Relaxed structures: RuCo2Ni2Si10

In RuCo2Ni2Si10 at 3 GPa, every Ru atom was replaced by Pd, Ir or Pt. Each began in the structure of RuCo2Ni2Si10, and the atoms and the lattice relaxed at 3 GPa within its symmetry.

RuCo2Ni2Si10 (R3m), at 3 GPa, relaxed in HSE06:
{"group": "R3m", "cell": {"a": 3.739, "c": 47.617}, "sites": [["Co", "3a", 0, 0, 0.1968], ["Co", "3a", 0, 0, 0.7983], ["Ni", "3a", 0, 0, 0.0036], ["Ni", "3a", 0, 0, 0.4007], ["Ru", "3a", 0, 0, 0.6012], ["Si", "3a", 0, 0, 0.0519], ["Si", "3a", 0, 0, 0.1491], ["Si", "3a", 0, 0, 0.2432], ["Si", "3a", 0, 0, 0.3525], ["Si", "3a", 0, 0, 0.4509], ["Si", "3a", 0, 0, 0.5473], ["Si", "3a", 0, 0, 0.6518], ["Si", "3a", 0, 0, 0.7517], ["Si", "3a", 0, 0, 0.8466], ["Si", "3a", 0, 0, 0.9543]]}

PdCo2Ni2Si10 (R3m), at 3 GPa, relaxed in r2SCAN:
{"group": "R3m", "cell": {"a": 3.785, "c": 47.346}, "sites": [["Co", "3a", 0, 0, 0.2013], ["Co", "3a", 0, 0, 0.8027], ["Ni", "3a", 0, 0, 0.5992], ["Ni", "3a", 0, 0, 0.997], ["Pd", "3a", 0, 0, 0.3995], ["Si", "3a", 0, 0, 0.0458], ["Si", "3a", 0, 0, 0.153], ["Si", "3a", 0, 0, 0.2483], ["Si", "3a", 0, 0, 0.3472], ["Si", "3a", 0, 0, 0.4548], ["Si", "3a", 0, 0, 0.5488], ["Si", "3a", 0, 0, 0.6473], ["Si", "3a", 0, 0, 0.7561], ["Si", "3a", 0, 0, 0.8512], ["Si", "3a", 0, 0, 0.9477]]}

PdCo2Ni2Si10 (R3m), at 3 GPa, relaxed in PBEsol:
{"group": "R3m", "cell": {"a": 3.787, "c": 47.313}, "sites": [["Co", "3a", 0, 0, 0.2012], ["Co", "3a", 0, 0, 0.8026], ["Ni", "3a", 0, 0, 0.5991], ["Ni", "3a", 0, 0, 0.9972], ["Pd", "3a", 0, 0, 0.3997], ["Si", "3a", 0, 0, 0.046], ["Si", "3a", 0, 0, 0.1529], ["Si", "3a", 0, 0, 0.2483], ["Si", "3a", 0, 0, 0.3472], ["Si", "3a", 0, 0, 0.4547], ["Si", "3a", 0, 0, 0.5487], ["Si", "3a", 0, 0, 0.6474], ["Si", "3a", 0, 0, 0.7559], ["Si", "3a", 0, 0, 0.8512], ["Si", "3a", 0, 0, 0.9478]]}

PdCo2Ni2Si10 (R3m), at 3 GPa, relaxed in HSE06:
{"group": "R3m", "cell": {"a": 3.773, "c": 47.253}, "sites": [["Co", "3a", 0, 0, 0.2014], ["Co", "3a", 0, 0, 0.8026], ["Ni", "3a", 0, 0, 0.5993], ["Ni", "3a", 0, 0, 0.997], ["Pd", "3a", 0, 0, 0.3994], ["Si", "3a", 0, 0, 0.0459], ["Si", "3a", 0, 0, 0.1531], ["Si", "3a", 0, 0, 0.2482], ["Si", "3a", 0, 0, 0.3473], ["Si", "3a", 0, 0, 0.4548], ["Si", "3a", 0, 0, 0.5487], ["Si", "3a", 0, 0, 0.6474], ["Si", "3a", 0, 0, 0.7561], ["Si", "3a", 0, 0, 0.8511], ["Si", "3a", 0, 0, 0.9477]]}

IrCo2Ni2Si10 (R3m), at 3 GPa, relaxed in r2SCAN:
{"group": "R3m", "cell": {"a": 3.783, "c": 47.16}, "sites": [["Co", "3a", 0, 0, 0.2014], ["Co", "3a", 0, 0, 0.8028], ["Ir", "3a", 0, 0, 0.3993], ["Ni", "3a", 0, 0, 0.5993], ["Ni", "3a", 0, 0, 0.997], ["Si", "3a", 0, 0, 0.0466], ["Si", "3a", 0, 0, 0.1524], ["Si", "3a", 0, 0, 0.2485], ["Si", "3a", 0, 0, 0.3478], ["Si", "3a", 0, 0, 0.4536], ["Si", "3a", 0, 0, 0.5487], ["Si", "3a", 0, 0, 0.648], ["Si", "3a", 0, 0, 0.7556], ["Si", "3a", 0, 0, 0.8511], ["Si", "3a", 0, 0, 0.948]]}

IrCo2Ni2Si10 (R3m), at 3 GPa, relaxed in PBEsol:
{"group": "R3m", "cell": {"a": 3.784, "c": 47.109}, "sites": [["Co", "3a", 0, 0, 0.2013], ["Co", "3a", 0, 0, 0.8028], ["Ir", "3a", 0, 0, 0.3994], ["Ni", "3a", 0, 0, 0.5992], ["Ni", "3a", 0, 0, 0.997], ["Si", "3a", 0, 0, 0.0467], ["Si", "3a", 0, 0, 0.1523], ["Si", "3a", 0, 0, 0.2485], ["Si", "3a", 0, 0, 0.3479], ["Si", "3a", 0, 0, 0.4537], ["Si", "3a", 0, 0, 0.5487], ["Si", "3a", 0, 0, 0.648], ["Si", "3a", 0, 0, 0.7555], ["Si", "3a", 0, 0, 0.8511], ["Si", "3a", 0, 0, 0.948]]}

IrCo2Ni2Si10 (R3m), at 3 GPa, relaxed in HSE06:
{"group": "R3m", "cell": {"a": 3.772, "c": 47.109}, "sites": [["Co", "3a", 0, 0, 0.1972], ["Co", "3a", 0, 0, 0.7985], ["Ir", "3a", 0, 0, 0.6008], ["Ni", "3a", 0, 0, 0.0031], ["Ni", "3a", 0, 0, 0.4007], ["Si", "3a", 0, 0, 0.0521], ["Si", "3a", 0, 0, 0.149], ["Si", "3a", 0, 0, 0.2442], ["Si", "3a", 0, 0, 0.352], ["Si", "3a", 0, 0, 0.4514], ["Si", "3a", 0, 0, 0.5464], ["Si", "3a", 0, 0, 0.6521], ["Si", "3a", 0, 0, 0.7515], ["Si", "3a", 0, 0, 0.8474], ["Si", "3a", 0, 0, 0.9533]]}

PtCo2Ni2Si10 (R3m), at 3 GPa, relaxed in r2SCAN:
{"group": "R3m", "cell": {"a": 3.792, "c": 47.34}, "sites": [["Co", "3a", 0, 0, 0.2014], ["Co", "3a", 0, 0, 0.8028], ["Ni", "3a", 0, 0, 0.5991], ["Ni", "3a", 0, 0, 0.997], ["Pt", "3a", 0, 0, 0.3993], ["Si", "3a", 0, 0, 0.0457], ["Si", "3a", 0, 0, 0.1531], ["Si", "3a", 0, 0, 0.2484], ["Si", "3a", 0, 0, 0.3469], ["Si", "3a", 0, 0, 0.4551], ["Si", "3a", 0, 0, 0.5488], ["Si", "3a", 0, 0, 0.6473], ["Si", "3a", 0, 0, 0.7562], ["Si", "3a", 0, 0, 0.8514], ["Si", "3a", 0, 0, 0.9476]]}

PtCo2Ni2Si10 (R3m), at 3 GPa, relaxed in PBEsol:
{"group": "R3m", "cell": {"a": 3.795, "c": 47.324}, "sites": [["Co", "3a", 0, 0, 0.2013], ["Co", "3a", 0, 0, 0.8028], ["Ni", "3a", 0, 0, 0.599], ["Ni", "3a", 0, 0, 0.9971], ["Pt", "3a", 0, 0, 0.3996], ["Si", "3a", 0, 0, 0.0458], ["Si", "3a", 0, 0, 0.153], ["Si", "3a", 0, 0, 0.2484], ["Si", "3a", 0, 0, 0.3469], ["Si", "3a", 0, 0, 0.4551], ["Si", "3a", 0, 0, 0.5487], ["Si", "3a", 0, 0, 0.6473], ["Si", "3a", 0, 0, 0.7561], ["Si", "3a", 0, 0, 0.8514], ["Si", "3a", 0, 0, 0.9477]]}

PtCo2Ni2Si10 (R3m), at 3 GPa, relaxed in HSE06:
{"group": "R3m", "cell": {"a": 3.782, "c": 47.237}, "sites": [["Co", "3a", 0, 0, 0.1973], ["Co", "3a", 0, 0, 0.7985], ["Ni", "3a", 0, 0, 0.0031], ["Ni", "3a", 0, 0, 0.4008], ["Pt", "3a", 0, 0, 0.6008], ["Si", "3a", 0, 0, 0.0524], ["Si", "3a", 0, 0, 0.1487], ["Si", "3a", 0, 0, 0.2438], ["Si", "3a", 0, 0, 0.3527], ["Si", "3a", 0, 0, 0.4513], ["Si", "3a", 0, 0, 0.5449], ["Si", "3a", 0, 0, 0.6531], ["Si", "3a", 0, 0, 0.7517], ["Si", "3a", 0, 0, 0.8468], ["Si", "3a", 0, 0, 0.9542]]}
